Magnetic moments of Lu2YFe (Pnma)

The starting structure is that of Y3Co (Pnma), with Co replaced by Fe, and the Y on one of its sites replaced by Lu.

Method
VASP relaxed the atoms and the lattice in PBE, with PBE PAW potentials (Fe_pv, Y_sv, Lu_3), a 520 eV cutoff, Gaussian smearing of 0.1 eV and 4×3×4 k-points along the computed cell's own vectors. The spins are collinear and spin–orbit coupling is left out, so no moment has an orbital part. An atom's moment is the part within a sphere round it, so the atoms' moments needn't add up to the cell's.

Computing times, on virtual CPUs of a shared Intel Xeon server
Method | k-points | Work | Runs | Total CPU time
PBE (VASP) | 4×3×4 | 1 cell of 16 atoms, relaxed | 5 | 5.4 h
A total includes any relaxation, mostly from another method's geometry, and further runs for band edges, spin states, other properties or references, whose cells and meshes can differ.

The PBE formation energy is against the pure elements, each relaxed by the same method, and has no fitted corrections. In a test on known compounds, such values lay typically 0.05 eV per atom from measured enthalpies, and over 0.18 in one case of ten. It doesn't show whether the crystal is stable against other compounds.

Structure
The crystal is orthorhombic, Pnma (No. 62), with a = 7.008 Å, b = 8.953 Å, c = 6.161 Å. These and the sites are of the conventional cell, and the computed one has 16 atoms.

Element | Site | Position | Spin moment in PBE (μB)
Fe | 4c | 0.1120, 1/4, 0.4592 | 0.00
Y | 4c | 0.0461, 3/4, 0.1311 | 0.00
Lu | 8d | 0.3262, 0.0658, 0.1688 | 0.00

Results
Net spin moment of the 16-atom cell: PBE gives 0.00 μB
Formation energy: PBE gives −0.041 eV/atom
Volume: PBE gives 24.16 Å³ per atom

In PBE the state given has no atom with a moment of 0.1 μB or more, and no gap or one of under 0.1 eV. Its spins started with sizes of 3 μB on Fe. The crystal was first relaxed from a start with parallel spins, and two other patterns of signs were then tried at that geometry. Both ended with much the same moments as the first. An order that wasn't tried may lie lower. The relaxation kept the symmetry of the atoms and their starting spins. Any distortions of under 0.02 Å were then averaged out.